Relaxed structures: W4S7Te

In W4S7Te, one S atom in 21 (site 2 of 7) was replaced by P, Cl or Br. All runs used one cell of 36 atoms, in which the atoms and the lattice relaxed.

P substituting for S (site 2 of 7) in W4S7Te (P3m1), 1 in 21, relaxed in PBE+D3(BJ) (VASP):
{"group": "P31m", "cell": {"a": 5.544, "c": 24.337}, "sites": [["P", "1a", 0, 0, 0.0636], ["S", "1a", 0, 0, 0.1927], ["S", "1a", 0, 0, 0.5589], ["S", "1a", 0, 0, 0.6868], ["S", "2b", "1/3", "2/3", 0.0656], ["S", "2b", "1/3", "2/3", 0.1926], ["S", "2b", "1/3", "2/3", 0.5589], ["S", "2b", "1/3", "2/3", 0.6868], ["S", "3c", 0, 0.6667, 0.3116], ["S", "3c", 0, 0.6667, 0.4395], ["S", "3c", 0, 0.6669, 0.804], ["Te", "3c", 0, 0.6672, 0.9481], ["W", "1a", 0, 0, 0.3756], ["W", "1a", 0, 0, 0.8667], ["W", "2b", "1/3", "2/3", 0.3756], ["W", "2b", "1/3", "2/3", 0.8664], ["W", "3c", 0, 0.6667, 0.6229], ["W", "3c", 0, 0.6682, 0.1287]]}

Cl substituting for S (site 2 of 7) in W4S7Te (P3m1), 1 in 21, spin-polarized, relaxed in PBE+D3(BJ) (VASP):
{"group": "P31m", "cell": {"a": 5.533, "c": 24.742}, "sites": [["Cl", "1a", 0, 0, 0.0673], ["S", "1a", 0, 0, 0.193], ["S", "1a", 0, 0, 0.5579], ["S", "1a", 0, 0, 0.6841], ["S", "2b", "1/3", "2/3", 0.0685], ["S", "2b", "1/3", "2/3", 0.198], ["S", "2b", "1/3", "2/3", 0.5579], ["S", "2b", "1/3", "2/3", 0.684], ["S", "3c", 0, 0.6664, 0.8014], ["S", "3c", 0, 0.6665, 0.4401], ["S", "3c", 0, 0.667, 0.3139], ["Te", "3c", 0, 0.6667, 0.9434], ["W", "1a", 0, 0, 0.377], ["W", "1a", 0, 0, 0.8633], ["W", "2b", "1/3", "2/3", 0.3769], ["W", "2b", "1/3", "2/3", 0.8635], ["W", "3c", 0, 0.6491, 0.1335], ["W", "3c", 0, 0.6666, 0.6209]]}

Br substituting for S (site 2 of 7) in W4S7Te (P3m1), 1 in 21, relaxed in PBE+D3(BJ) (VASP):
{"group": "P31m", "cell": {"a": 5.536, "c": 24.878}, "sites": [["Br", "1a", 0, 0, 0.0631], ["S", "1a", 0, 0, 0.1941], ["S", "1a", 0, 0, 0.5578], ["S", "1a", 0, 0, 0.6833], ["S", "2b", "1/3", "2/3", 0.0706], ["S", "2b", "1/3", "2/3", 0.2001], ["S", "2b", "1/3", "2/3", 0.5578], ["S", "2b", "1/3", "2/3", 0.6832], ["S", "3c", 0, 0.6665, 0.4406], ["S", "3c", 0, 0.6666, 0.8], ["S", "3c", 0, 0.6671, 0.3152], ["Te", "3c", 0, 0.6658, 0.9412], ["W", "1a", 0, 0, 0.378], ["W", "1a", 0, 0, 0.8617], ["W", "2b", "1/3", "2/3", 0.3779], ["W", "2b", "1/3", "2/3", 0.8617], ["W", "3c", 0, 0.6468, 0.1356], ["W", "3c", 0, 0.6666, 0.6205]]}
